Relaxed structures: ZnS

Biaxial strain was applied to ZnS in the (11-20) plane. Positive strain is tensile. The atoms and the rest of the lattice relaxed, so that the only stress is the imposed one.

ZnS (P3m1), -2% biaxial strain in the (11-20) plane, relaxed in r2SCAN (our DFT code):
{"group": "Cm", "cell": {"a": 6.467, "b": 3.875, "c": 30.51, "beta": 90.0}, "sites": [["S", "2a", 0.0083, 0, 0.0752], ["S", "2a", 0.1507, 0.5, 0.3756], ["S", "2a", 0.1616, 0.5, 0.6755], ["S", "2a", 0.1717, 0.5, 0.9752], ["S", "2a", 0.3249, 0, 0.5755], ["S", "2a", 0.3349, 0, 0.8753], ["S", "2a", 0.3471, 0, 0.1754], ["S", "2a", 0.4881, 0.5, 0.4756], ["S", "2a", 0.4983, 0.5, 0.7754], ["S", "2a", 0.4999, 0.5, 0.2754], ["Zn", "2a", 0.0084, 0, 0.1998], ["Zn", "2a", 0.01, 0, 0.9995], ["Zn", "2a", 0.1611, 0.5, 0.2998], ["Zn", "2a", 0.1632, 0.5, 0.5998], ["Zn", "2a", 0.1732, 0.5, 0.8996], ["Zn", "2a", 0.3265, 0, 0.4999], ["Zn", "2a", 0.3365, 0, 0.7996], ["Zn", "2a", 0.3465, 0, 0.0996], ["Zn", "2a", 0.4891, 0.5, 0.4], ["Zn", "2a", 0.4999, 0.5, 0.6997]]}

ZnS (P3m1), -2% biaxial strain in the (11-20) plane, relaxed in PBEsol (our DFT code):
{"group": "Cm", "cell": {"a": 6.428, "b": 3.854, "c": 30.323, "beta": 90.0}, "sites": [["S", "2a", 0.0003, 0, 0.2754], ["S", "2a", 0.0068, 0, 0.0752], ["S", "2a", 0.1515, 0.5, 0.3756], ["S", "2a", 0.1623, 0.5, 0.6755], ["S", "2a", 0.1699, 0.5, 0.9753], ["S", "2a", 0.3262, 0, 0.5755], ["S", "2a", 0.3336, 0, 0.8753], ["S", "2a", 0.3467, 0, 0.1755], ["S", "2a", 0.4895, 0.5, 0.4756], ["S", "2a", 0.4979, 0.5, 0.7754], ["Zn", "2a", 0.0008, 0, 0.6997], ["Zn", "2a", 0.0078, 0, 0.1997], ["Zn", "2a", 0.0085, 0, 0.9995], ["Zn", "2a", 0.1613, 0.5, 0.2998], ["Zn", "2a", 0.1648, 0.5, 0.5998], ["Zn", "2a", 0.1721, 0.5, 0.8996], ["Zn", "2a", 0.3281, 0, 0.4998], ["Zn", "2a", 0.3364, 0, 0.7996], ["Zn", "2a", 0.3453, 0, 0.0996], ["Zn", "2a", 0.4902, 0.5, 0.3999]]}

ZnS (P3m1), -2% biaxial strain in the (11-20) plane, relaxed in r2SCAN+rVV10 (our DFT code):
{"group": "Cm", "cell": {"a": 6.442, "b": 3.862, "c": 30.396, "beta": 90.0}, "sites": [["S", "2a", 0.0087, 0, 0.0752], ["S", "2a", 0.1499, 0.5, 0.3756], ["S", "2a", 0.1613, 0.5, 0.6755], ["S", "2a", 0.172, 0.5, 0.9753], ["S", "2a", 0.3244, 0, 0.5756], ["S", "2a", 0.335, 0, 0.8753], ["S", "2a", 0.3478, 0, 0.1755], ["S", "2a", 0.4874, 0.5, 0.4756], ["S", "2a", 0.4981, 0.5, 0.7754], ["S", "2a", 0.4999, 0.5, 0.2754], ["Zn", "2a", 0.0089, 0, 0.1997], ["Zn", "2a", 0.0106, 0, 0.9995], ["Zn", "2a", 0.1609, 0.5, 0.2998], ["Zn", "2a", 0.163, 0.5, 0.5998], ["Zn", "2a", 0.1736, 0.5, 0.8995], ["Zn", "2a", 0.326, 0, 0.4999], ["Zn", "2a", 0.3367, 0, 0.7996], ["Zn", "2a", 0.3472, 0, 0.0996], ["Zn", "2a", 0.4885, 0.5, 0.4], ["Zn", "2a", 0.4999, 0.5, 0.6997]]}

ZnS (P3m1), -1% biaxial strain in the (11-20) plane, relaxed in r2SCAN (our DFT code):
{"group": "Cm", "cell": {"a": 6.533, "b": 3.841, "c": 30.822, "beta": 90.0}, "sites": [["S", "2a", 0.0001, 0, 0.2752], ["S", "2a", 0.0026, 0, 0.075], ["S", "2a", 0.1603, 0.5, 0.3754], ["S", "2a", 0.1649, 0.5, 0.6753], ["S", "2a", 0.1676, 0.5, 0.9751], ["S", "2a", 0.3306, 0, 0.5753], ["S", "2a", 0.3331, 0, 0.8751], ["S", "2a", 0.339, 0, 0.1752], ["S", "2a", 0.4958, 0.5, 0.4754], ["S", "2a", 0.499, 0.5, 0.7752], ["Zn", "2a", 0.0006, 0, 0.6999], ["Zn", "2a", 0.0031, 0, 0.1999], ["Zn", "2a", 0.0033, 0, 0.9997], ["Zn", "2a", 0.1642, 0.5, 0.3], ["Zn", "2a", 0.1663, 0.5, 0.6], ["Zn", "2a", 0.1688, 0.5, 0.8998], ["Zn", "2a", 0.3316, 0, 0.5], ["Zn", "2a", 0.3346, 0, 0.7998], ["Zn", "2a", 0.3382, 0, 0.0998], ["Zn", "2a", 0.4961, 0.5, 0.4001]]}

ZnS (P3m1), -1% biaxial strain in the (11-20) plane, relaxed in PBEsol (GPAW):
{"group": "Cm", "cell": {"a": 6.492, "b": 3.818, "c": 30.624, "beta": 90.0}, "sites": [["S", "2a", 0.0002, 0, 0.2752], ["S", "2a", 0.0025, 0, 0.075], ["S", "2a", 0.1602, 0.5, 0.3754], ["S", "2a", 0.1649, 0.5, 0.6753], ["S", "2a", 0.1676, 0.5, 0.9751], ["S", "2a", 0.3306, 0, 0.5753], ["S", "2a", 0.3331, 0, 0.8751], ["S", "2a", 0.3392, 0, 0.1753], ["S", "2a", 0.4958, 0.5, 0.4754], ["S", "2a", 0.4989, 0.5, 0.7752], ["Zn", "2a", 0.0007, 0, 0.6999], ["Zn", "2a", 0.0032, 0, 0.1999], ["Zn", "2a", 0.0033, 0, 0.9997], ["Zn", "2a", 0.1643, 0.5, 0.3], ["Zn", "2a", 0.1664, 0.5, 0.6], ["Zn", "2a", 0.1688, 0.5, 0.8998], ["Zn", "2a", 0.3316, 0, 0.5], ["Zn", "2a", 0.3347, 0, 0.7998], ["Zn", "2a", 0.3382, 0, 0.0998], ["Zn", "2a", 0.496, 0.5, 0.4001]]}

ZnS (P3m1), -1% biaxial strain in the (11-20) plane, relaxed in r2SCAN+rVV10 (our DFT code):
{"group": "Cm", "cell": {"a": 6.508, "b": 3.828, "c": 30.706, "beta": 90.0}, "sites": [["S", "2a", 0, 0, 0.2752], ["S", "2a", 0.0037, 0, 0.075], ["S", "2a", 0.1592, 0.5, 0.3754], ["S", "2a", 0.1643, 0.5, 0.6753], ["S", "2a", 0.1687, 0.5, 0.9751], ["S", "2a", 0.3295, 0, 0.5754], ["S", "2a", 0.3338, 0, 0.8751], ["S", "2a", 0.3399, 0, 0.1752], ["S", "2a", 0.4945, 0.5, 0.4754], ["S", "2a", 0.4991, 0.5, 0.7752], ["Zn", "2a", 0.0002, 0, 0.6999], ["Zn", "2a", 0.0038, 0, 0.1999], ["Zn", "2a", 0.0046, 0, 0.9997], ["Zn", "2a", 0.1639, 0.5, 0.3], ["Zn", "2a", 0.1654, 0.5, 0.6], ["Zn", "2a", 0.1697, 0.5, 0.8998], ["Zn", "2a", 0.3304, 0, 0.5], ["Zn", "2a", 0.3349, 0, 0.7998], ["Zn", "2a", 0.3395, 0, 0.0998], ["Zn", "2a", 0.4951, 0.5, 0.4001]]}

ZnS (P3m1), +1% biaxial strain in the (11-20) plane, relaxed in r2SCAN (our DFT code):
{"group": "Cm", "cell": {"a": 6.665, "b": 3.782, "c": 31.444, "beta": 90.0}, "sites": [["S", "2a", 0.0001, 0, 0.7251], ["S", "2a", 0.003, 0, 0.9253], ["S", "2a", 0.1635, 0.5, 0.425], ["S", "2a", 0.1671, 0.5, 0.1252], ["S", "2a", 0.1719, 0.5, 0.8251], ["S", "2a", 0.3273, 0, 0.6249], ["S", "2a", 0.3314, 0, 0.3251], ["S", "2a", 0.335, 0, 0.0252], ["S", "2a", 0.4955, 0.5, 0.525], ["S", "2a", 0.4992, 0.5, 0.2251], ["Zn", "2a", 0.0001, 0, 0.2998], ["Zn", "2a", 0.0029, 0, 0.7998], ["Zn", "2a", 0.0038, 0, 0.9999], ["Zn", "2a", 0.1643, 0.5, 0.4997], ["Zn", "2a", 0.168, 0.5, 0.1998], ["Zn", "2a", 0.1717, 0.5, 0.8998], ["Zn", "2a", 0.331, 0, 0.6997], ["Zn", "2a", 0.3323, 0, 0.3997], ["Zn", "2a", 0.3358, 0, 0.0999], ["Zn", "2a", 0.4961, 0.5, 0.5996]]}

ZnS (P3m1), +1% biaxial strain in the (11-20) plane, relaxed in r2SCAN+rVV10 (our DFT code):
{"group": "Cm", "cell": {"a": 6.64, "b": 3.766, "c": 31.327, "beta": 90.0}, "sites": [["S", "2a", 0, 0, 0.7251], ["S", "2a", 0.0031, 0, 0.9253], ["S", "2a", 0.1634, 0.5, 0.425], ["S", "2a", 0.167, 0.5, 0.1252], ["S", "2a", 0.1721, 0.5, 0.8251], ["S", "2a", 0.3271, 0, 0.6249], ["S", "2a", 0.3313, 0, 0.3251], ["S", "2a", 0.335, 0, 0.0252], ["S", "2a", 0.4954, 0.5, 0.525], ["S", "2a", 0.4992, 0.5, 0.2251], ["Zn", "2a", 0.0002, 0, 0.2998], ["Zn", "2a", 0.003, 0, 0.7997], ["Zn", "2a", 0.0039, 0, 0.9999], ["Zn", "2a", 0.1643, 0.5, 0.4996], ["Zn", "2a", 0.168, 0.5, 0.1998], ["Zn", "2a", 0.1719, 0.5, 0.8998], ["Zn", "2a", 0.3309, 0, 0.6997], ["Zn", "2a", 0.3323, 0, 0.3997], ["Zn", "2a", 0.3359, 0, 0.0999], ["Zn", "2a", 0.496, 0.5, 0.5996]]}

ZnS (P3m1), +2% biaxial strain in the (11-20) plane, relaxed in r2SCAN (our DFT code):
{"group": "Cm", "cell": {"a": 6.731, "b": 3.756, "c": 31.756, "beta": 90.0}, "sites": [["S", "2a", 0.0002, 0, 0.7252], ["S", "2a", 0.0054, 0, 0.9254], ["S", "2a", 0.1609, 0.5, 0.4252], ["S", "2a", 0.1674, 0.5, 0.1253], ["S", "2a", 0.1765, 0.5, 0.8252], ["S", "2a", 0.3222, 0, 0.6251], ["S", "2a", 0.3298, 0, 0.3252], ["S", "2a", 0.3364, 0, 0.0253], ["S", "2a", 0.4917, 0.5, 0.5251], ["S", "2a", 0.4986, 0.5, 0.2252], ["Zn", "2a", 0.0003, 0, 0.2997], ["Zn", "2a", 0.0053, 0, 0.7996], ["Zn", "2a", 0.0069, 0, 0.9998], ["Zn", "2a", 0.1623, 0.5, 0.4996], ["Zn", "2a", 0.1691, 0.5, 0.1997], ["Zn", "2a", 0.1759, 0.5, 0.8997], ["Zn", "2a", 0.329, 0, 0.6996], ["Zn", "2a", 0.3314, 0, 0.3996], ["Zn", "2a", 0.3379, 0, 0.0997], ["Zn", "2a", 0.4929, 0.5, 0.5995]]}

ZnS (P3m1), +2% biaxial strain in the (11-20) plane, relaxed in PBEsol (our DFT code):
{"group": "Cm", "cell": {"a": 6.691, "b": 3.731, "c": 31.561, "beta": 90.0}, "sites": [["S", "2a", 0.0006, 0, 0.7253], ["S", "2a", 0.003, 0, 0.9254], ["S", "2a", 0.163, 0.5, 0.4252], ["S", "2a", 0.1655, 0.5, 0.1253], ["S", "2a", 0.1754, 0.5, 0.8252], ["S", "2a", 0.3237, 0, 0.6251], ["S", "2a", 0.3309, 0, 0.3252], ["S", "2a", 0.3338, 0, 0.0253], ["S", "2a", 0.4941, 0.5, 0.5251], ["S", "2a", 0.4981, 0.5, 0.2253], ["Zn", "2a", 0.0016, 0, 0.2996], ["Zn", "2a", 0.0041, 0, 0.7996], ["Zn", "2a", 0.0045, 0, 0.9997], ["Zn", "2a", 0.165, 0.5, 0.4996], ["Zn", "2a", 0.1688, 0.5, 0.1997], ["Zn", "2a", 0.1738, 0.5, 0.8997], ["Zn", "2a", 0.3293, 0, 0.6996], ["Zn", "2a", 0.3338, 0, 0.3996], ["Zn", "2a", 0.3362, 0, 0.0997], ["Zn", "2a", 0.4947, 0.5, 0.5995]]}

ZnS (P3m1), +2% biaxial strain in the (11-20) plane, relaxed in r2SCAN+rVV10 (our DFT code):
{"group": "Cm", "cell": {"a": 6.705, "b": 3.738, "c": 31.637, "beta": 90.0}, "sites": [["S", "2a", 0.0001, 0, 0.7253], ["S", "2a", 0.0059, 0, 0.9254], ["S", "2a", 0.1602, 0.5, 0.4252], ["S", "2a", 0.1676, 0.5, 0.1253], ["S", "2a", 0.1771, 0.5, 0.8252], ["S", "2a", 0.3214, 0, 0.6251], ["S", "2a", 0.3294, 0, 0.3252], ["S", "2a", 0.3368, 0, 0.0254], ["S", "2a", 0.491, 0.5, 0.5251], ["S", "2a", 0.4985, 0.5, 0.2253], ["Zn", "2a", 0.0002, 0, 0.2996], ["Zn", "2a", 0.0056, 0, 0.7996], ["Zn", "2a", 0.0077, 0, 0.9998], ["Zn", "2a", 0.1619, 0.5, 0.4995], ["Zn", "2a", 0.1693, 0.5, 0.1997], ["Zn", "2a", 0.1767, 0.5, 0.8997], ["Zn", "2a", 0.3287, 0, 0.6996], ["Zn", "2a", 0.3311, 0, 0.3996], ["Zn", "2a", 0.3385, 0, 0.0997], ["Zn", "2a", 0.4923, 0.5, 0.5995]]}

ZnS (P3m1), +2% biaxial strain in the (11-20) plane, other dimensions held, relaxed in r2SCAN (our DFT code):
{"group": "Cm", "cell": {"a": 6.731, "b": 3.81, "c": 31.756, "beta": 90.0}, "sites": [["S", "2a", 0.0002, 0, 0.7251], ["S", "2a", 0.0024, 0, 0.9253], ["S", "2a", 0.1641, 0.5, 0.425], ["S", "2a", 0.1665, 0.5, 0.1252], ["S", "2a", 0.172, 0.5, 0.8251], ["S", "2a", 0.3274, 0, 0.6249], ["S", "2a", 0.3317, 0, 0.3251], ["S", "2a", 0.3343, 0, 0.0252], ["S", "2a", 0.496, 0.5, 0.525], ["S", "2a", 0.4991, 0.5, 0.2251], ["Zn", "2a", 0.0005, 0, 0.2998], ["Zn", "2a", 0.0028, 0, 0.7998], ["Zn", "2a", 0.0031, 0, 0.9999], ["Zn", "2a", 0.1649, 0.5, 0.4997], ["Zn", "2a", 0.1679, 0.5, 0.1998], ["Zn", "2a", 0.1712, 0.5, 0.8998], ["Zn", "2a", 0.3311, 0, 0.6997], ["Zn", "2a", 0.3329, 0, 0.3997], ["Zn", "2a", 0.3353, 0, 0.0999], ["Zn", "2a", 0.4964, 0.5, 0.5996]]}

ZnS (P3m1), +2% biaxial strain in the (11-20) plane, other dimensions held, relaxed in PBEsol (our DFT code):
{"group": "Cm", "cell": {"a": 6.691, "b": 3.787, "c": 31.561, "beta": 90.0}, "sites": [["S", "2a", 0.0004, 0, 0.7251], ["S", "2a", 0.0018, 0, 0.9253], ["S", "2a", 0.1646, 0.5, 0.425], ["S", "2a", 0.1661, 0.5, 0.1252], ["S", "2a", 0.1717, 0.5, 0.8251], ["S", "2a", 0.3278, 0, 0.6249], ["S", "2a", 0.3319, 0, 0.3251], ["S", "2a", 0.3336, 0, 0.0252], ["S", "2a", 0.4966, 0.5, 0.525], ["S", "2a", 0.499, 0.5, 0.2251], ["Zn", "2a", 0.0008, 0, 0.2998], ["Zn", "2a", 0.0025, 0, 0.7997], ["Zn", "2a", 0.0025, 0, 0.9999], ["Zn", "2a", 0.1656, 0.5, 0.4997], ["Zn", "2a", 0.1678, 0.5, 0.1998], ["Zn", "2a", 0.1707, 0.5, 0.8998], ["Zn", "2a", 0.3312, 0, 0.6997], ["Zn", "2a", 0.3335, 0, 0.3997], ["Zn", "2a", 0.3349, 0, 0.0998], ["Zn", "2a", 0.4969, 0.5, 0.5996]]}

ZnS (P3m1), +2% biaxial strain in the (11-20) plane, other dimensions held, relaxed in r2SCAN+rVV10 (our DFT code):
{"group": "Cm", "cell": {"a": 6.705, "b": 3.795, "c": 31.637, "beta": 90.0}, "sites": [["S", "2a", 0.0002, 0, 0.7251], ["S", "2a", 0.0029, 0, 0.9253], ["S", "2a", 0.1636, 0.5, 0.425], ["S", "2a", 0.1668, 0.5, 0.1252], ["S", "2a", 0.1724, 0.5, 0.8251], ["S", "2a", 0.327, 0, 0.6249], ["S", "2a", 0.3314, 0, 0.3251], ["S", "2a", 0.3347, 0, 0.0252], ["S", "2a", 0.4955, 0.5, 0.525], ["S", "2a", 0.4991, 0.5, 0.2251], ["Zn", "2a", 0.0003, 0, 0.2998], ["Zn", "2a", 0.0031, 0, 0.7997], ["Zn", "2a", 0.0037, 0, 0.9999], ["Zn", "2a", 0.1645, 0.5, 0.4997], ["Zn", "2a", 0.168, 0.5, 0.1998], ["Zn", "2a", 0.1718, 0.5, 0.8998], ["Zn", "2a", 0.3309, 0, 0.6997], ["Zn", "2a", 0.3325, 0, 0.3997], ["Zn", "2a", 0.3357, 0, 0.0999], ["Zn", "2a", 0.496, 0.5, 0.5996]]}
